Tetragonal Cs4TeHI from first principles

The starting structure is a calculated one from the Alexandria database (agm005058863).

HSE06: hybrid DFT (our DFT code), gave the structure
r2SCAN: meta-GGA DFT (our DFT code), relaxed for itself
PET-MAD-S 1.6+D3(BJ): machine-learned potential, relaxed for itself

Computing times, on virtual CPUs of a shared AMD EPYC server
Method | k-points | One run
HSE06 (our DFT code) | 5×5×5 | 63 s on 4 CPUs
r2SCAN (our DFT code) | 5×5×5 | 63 s on 1 CPU
r2SCAN+D3(BJ) (GPAW) | 5×5×5 | not given
rMGGAC (VASP) | 5×5×5 | not given
DD-PBE0 (VASP) | 3×3×3 | not given
PET-MAD-S 1.6+D3(BJ) | n/a | under 1 s on 1 CPU
One run is the wall time to compute the 7-atom cell from scratch, at fixed geometry with those k-points, plus any analysis of its bands, orbitals and charges, which differs between methods. One run of DD-PBE0 (VASP) leaves out the run for its permittivity.

Spin-orbit coupling is left out of the properties listed below, though the crystal holds I and Te. The formation energy's elemental references include the I2 molecule.

{"space_group": "I4mm (No. 107)", "abc_angstrom": [5.8, 5.8, 20.192], "angles": [90, 90, 90], "sites": [["H", "2a", 0, 0, 0.8043], ["Te", "2a", 0, 0, 0.463], ["I", "2a", 0, 0, 0.1912], ["Cs", "2a", 0, 0, 0.9994], ["Cs", "2a", 0, 0, 0.6502], ["Cs", "4b", 0, 0.5, 0.3371]]}

Band gap (eV): HSE06 gives 2.78, r2SCAN gives 2.48
Formation energy (eV/atom): HSE06 gives −1.036, r2SCAN gives −1.150, PET-MAD-S 1.6+D3(BJ) gives −1.177
Volume per atom (Å³): HSE06 gives 48.51, r2SCAN gives 47.96, PET-MAD-S 1.6+D3(BJ) gives 45.81
Bulk modulus (GPa): PET-MAD-S 1.6+D3(BJ) gives 12
Harmonic-mean electron mass (m_e): r2SCAN gives 0.412
Harmonic-mean hole mass (m_e): r2SCAN gives 1.54

The hybrid DD-PBE0 in the program VASP disagrees on the band gap, giving 3.79 eV. PBEsol+D3(BJ) in the program GPAW disagrees on the volume per atom, giving 41.91 Å³.

At 0 K, HSE06 finds no imaginary vibration at the zone centre.